Relaxed structures: InGa3Al2N6

In InGa3Al2N6, one N atom in 18 (next to 4 Al) was replaced by C, O or S. All runs used one cell of 36 atoms, in which the atoms and the lattice relaxed.

C substituting for N (next to 4 Al) in InGa3Al2N6 (P3m1), 1 in 18, spin-polarized, relaxed in PBE (VASP):
{"group": "P31m", "cell": {"a": 5.648, "c": 15.862}, "sites": [["Al", "1a", 0, 0, 0.8406], ["Al", "2b", "1/3", "2/3", 0.8426], ["Al", "3c", 0, 0.6562, 0.997], ["C", "1a", 0, 0, 0.9676], ["Ga", "1a", 0, 0, 0.1561], ["Ga", "2b", "1/3", "2/3", 0.1586], ["Ga", "3c", 0, 0.6665, 0.6811], ["Ga", "3c", 0, 0.6677, 0.3221], ["In", "1a", 0, 0, 0.5025], ["In", "2b", "1/3", "2/3", 0.5022], ["N", "1a", 0, 0, 0.2821], ["N", "1a", 0, 0, 0.6413], ["N", "2b", "1/3", "2/3", 0.2835], ["N", "2b", "1/3", "2/3", 0.6412], ["N", "2b", "1/3", "2/3", 0.9616], ["N", "3c", 0, 0.6641, 0.1187], ["N", "3c", 0, 0.6664, 0.806], ["N", "3c", 0, 0.6669, 0.4454]]}

O substituting for N (next to 4 Al) in InGa3Al2N6 (P3m1), 1 in 18, relaxed in PBE (VASP):
{"group": "P31m", "cell": {"a": 5.631, "c": 15.949}, "sites": [["Al", "1a", 0, 0, 0.8367], ["Al", "2b", "1/3", "2/3", 0.8403], ["Al", "3c", 0, 0.6539, 0.9981], ["Ga", "1a", 0, 0, 0.1593], ["Ga", "2b", "1/3", "2/3", 0.1589], ["Ga", "3c", 0, 0.6666, 0.681], ["Ga", "3c", 0, 0.6666, 0.3232], ["In", "1a", 0, 0, 0.5031], ["In", "2b", "1/3", "2/3", 0.5032], ["N", "1a", 0, 0, 0.2811], ["N", "1a", 0, 0, 0.645], ["N", "2b", "1/3", "2/3", 0.2808], ["N", "2b", "1/3", "2/3", 0.6451], ["N", "2b", "1/3", "2/3", 0.9611], ["N", "3c", 0, 0.6665, 0.4442], ["N", "3c", 0, 0.6683, 0.8104], ["N", "3c", 0, 0.6688, 0.115], ["O", "1a", 0, 0, 0.9602]]}

S substituting for N (next to 4 Al) in InGa3Al2N6 (P3m1), 1 in 18, relaxed in PBE (VASP):
{"group": "P31m", "cell": {"a": 5.691, "c": 16.123}, "sites": [["Al", "1a", 0, 0, 0.8123], ["Al", "2b", "1/3", "2/3", 0.8382], ["Al", "3c", 0, 0.6166, 0.005], ["Ga", "1a", 0, 0, 0.1596], ["Ga", "2b", "1/3", "2/3", 0.1657], ["Ga", "3c", 0, 0.6568, 0.6771], ["Ga", "3c", 0, 0.6695, 0.3254], ["In", "1a", 0, 0, 0.5057], ["In", "2b", "1/3", "2/3", 0.5003], ["N", "1a", 0, 0, 0.2815], ["N", "1a", 0, 0, 0.6515], ["N", "2b", "1/3", "2/3", 0.2857], ["N", "2b", "1/3", "2/3", 0.6392], ["N", "2b", "1/3", "2/3", 0.9613], ["N", "3c", 0, 0.6587, 0.8036], ["N", "3c", 0, 0.6596, 0.1203], ["N", "3c", 0, 0.6706, 0.4454], ["S", "1a", 0, 0, 0.9584]]}
